Cubic Y3FeIn from first principles

This crystal was built from La3FeIn (Pm-3m) by replacing La by Y.

We optimised the atoms and lattice with plane-wave PBEsol in VASP, keeping the symmetry. We then ran the hybrid HSE06 (our DFT code) on the result. For comparison we relaxed it with the machine-learned potential PET-OMat-S.

Computing times, on virtual CPUs of a shared Intel Xeon server
Method | k-points | One run
PBEsol (VASP) | 7×7×7 | not given
r2SCAN-L (VASP) | 7×7×7 | not given
r2SCAN (our DFT code) | 7×7×7 | 14 s on 1 CPU
HSE06 (our DFT code) | 6×6×6 | 4 min on 2 CPUs
PET-OMat-S | n/a | under 1 s on 1 CPU
One run is the wall time to compute the 5-atom cell from scratch, at fixed geometry with those k-points, plus any analysis of its bands, orbitals and charges, which differs between methods.

A machine-learned potential finds that this structure, once disturbed, distorts and gains at least 30 meV per atom. The properties listed below are for a state with no moment on Fe. HSE06 tends to make a metal's bands too wide and its moments too large, so a GGA is often nearer to measurement. The density of states is a broadened average over interpolated bands, and can be 20% or more from the value at the Fermi level itself.

The crystal is cubic (Pm-3m). Its primitive cell in JSON:
{"lattice_angstrom": [[5.0583, 0.0, 0.0], [0.0, 5.0583, 0.0], [0.0, 0.0, 5.0583]], "species": ["Fe", "In", "Y", "Y", "Y"], "fractional": [[0.5, 0.5, 0.5], [0.0, 0.0, 0.0], [0.0, 0.5, 0.5], [0.5, 0.0, 0.5], [0.5, 0.5, 0.0]]}

Formation energy (eV/atom): PBEsol gives −0.078, PET-OMat-S gives −0.053
Volume per atom (Å³): PBEsol gives 25.88, PET-OMat-S gives 27.26
Bulk modulus (GPa): PET-OMat-S gives 50
Density of states at E_F (states/eV per atom): PBEsol gives 0.81, HSE06 gives 0.66
Shear modulus (GPa): PET-OMat-S gives 16
Debye temperature from elasticity (K): PET-OMat-S gives 195

It has no band gap in PBEsol, and the states at the Fermi level are mainly Y d and Fe d. It has none in HSE06 either. r2SCAN in our DFT code disagrees on the Debye temperature from elasticity, giving 253 K.

At 0 K, r2SCAN in our DFT code finds no imaginary vibration at the zone centre, though PET-OMat-S finds it unstable, with imaginary vibration in a supercell of 40 atoms (down to 110i cm⁻¹).